Computed properties of WInO4 (P-3m1)

This crystal was built from MoInO4 (P-3m1) by replacing Mo by W.

Method
Structure relaxed by HSE06 in the program VASP. Also run on that structure: SCAN (GPAW). Relaxed separately: r2SCAN (VASP) and the machine-learned potential PET-OMat-S.

Computing times, on virtual CPUs of a shared AMD EPYC server
Method | k-points | One run
HSE06 (VASP) | 3×3×2 | not given
r2SCAN (VASP) | 6×6×4 | not given
SCAN (GPAW) | 6×6×4 | 12 min on 4 CPUs
mBEEF (VASP) | 6×6×4 | not given
DD-r2SCANH (VASP) | 3×3×2 | not given
PET-OMat-S | n/a | under 1 s on 1 CPU
One run is the wall time to compute the 12-atom cell from scratch, at fixed geometry with those k-points, plus any analysis of its bands, orbitals and charges, which differs between methods. One run of DD-r2SCANH (VASP) leaves out the run for its permittivity. Semilocal runs correct the energies, forces and stresses of HSE06 (VASP) for a coarse k-mesh, and a single run's time leaves them out.

A machine-learned potential finds that this structure, once disturbed, distorts and gains at least 11 meV per atom. Spin-orbit coupling is left out of the properties listed below, though the crystal holds W. The HSE06 k-mesh is coarse, which can put its gap about 0.05 eV off.

Properties
Property | Method and value
Band gap (eV) | HSE06 gives 5.21, r2SCAN gives 3.96, SCAN gives 4.58
Formation energy (eV/atom) | HSE06 gives −1.864, r2SCAN gives −2.008
Volume per atom (Å³) | HSE06 gives 18.98, r2SCAN gives 18.34, PET-OMat-S gives 19.37
Bulk modulus (GPa) | PET-OMat-S gives 30
Harmonic-mean electron mass (m_e) | HSE06 gives 1.782, r2SCAN gives 2.119

In HSE06 the valence edge is mainly In s and O p. The hybrid DD-r2SCANH in the program VASP disagrees on the band gap, giving 6.53 eV.

Stability
At 0 K, PET-OMat-S finds it unstable, with imaginary vibration in a supercell of 48 atoms (down to 49i cm⁻¹).

Structure
The crystal is trigonal (P-3m1). Its primitive cell in POSCAR format:
WInO4
1.0
5.8945 0 0
-2.9473 5.1048 0
0 0 7.5706
O W In
8 2 2
Direct
0.3333 0.6667 0.0271
0.6667 0.3333 0.9729
0.1668 0.8332 0.3299
0.8332 0.1668 0.6701
0.1668 0.3336 0.3299
0.8332 0.6664 0.6701
0.6664 0.8332 0.3299
0.3336 0.1668 0.6701
0.3333 0.6667 0.2564
0.6667 0.3333 0.7436
0 0 0
0 0 0.5